Relaxed structures: HfZrO4

One point defect at a time was put into HfZrO4: O vacancy (site 4 of 4); Zr vacancy. The perfect cell has 24 atoms. Its lattice was held, and the atoms relaxed.

A neutral O vacancy (site 4 of 4) in HfZrO4 (Pc), 24-atom cell, relaxed in PBEsol (VASP):
23
Lattice="4.2265 0 5.1961 -5.1047 5.1857 0.0002 -5.1047 -5.1857 0.0002" pbc="T T T"
O -7.429 0.039 0.107
O -2.327 0.062 0.103
O -5.572 -2.157 0.826
Hf -3.85 -1.072 1.08
Hf -3.867 4.114 1.08
Zr -6.755 1.532 1.496
Zr -1.676 1.526 1.508
O 0.027 0.392 1.803
O -5.035 0.45 1.768
O -3.249 -2.556 2.485
O -3.294 2.62 2.469
O -7.876 -0.025 2.702
O -2.768 -0.038 2.706
O -0.91 -3.039 3.398
O -0.949 2.134 3.449
Hf -4.298 1.066 3.681
Hf 0.792 1.072 3.681
Zr -2.093 -1.519 4.097
Zr -2.103 3.678 4.096
O -5.489 -0.447 4.412
O -0.368 -0.445 4.39
O 1.475 -2.64 5.098
O 1.418 2.567 5.083
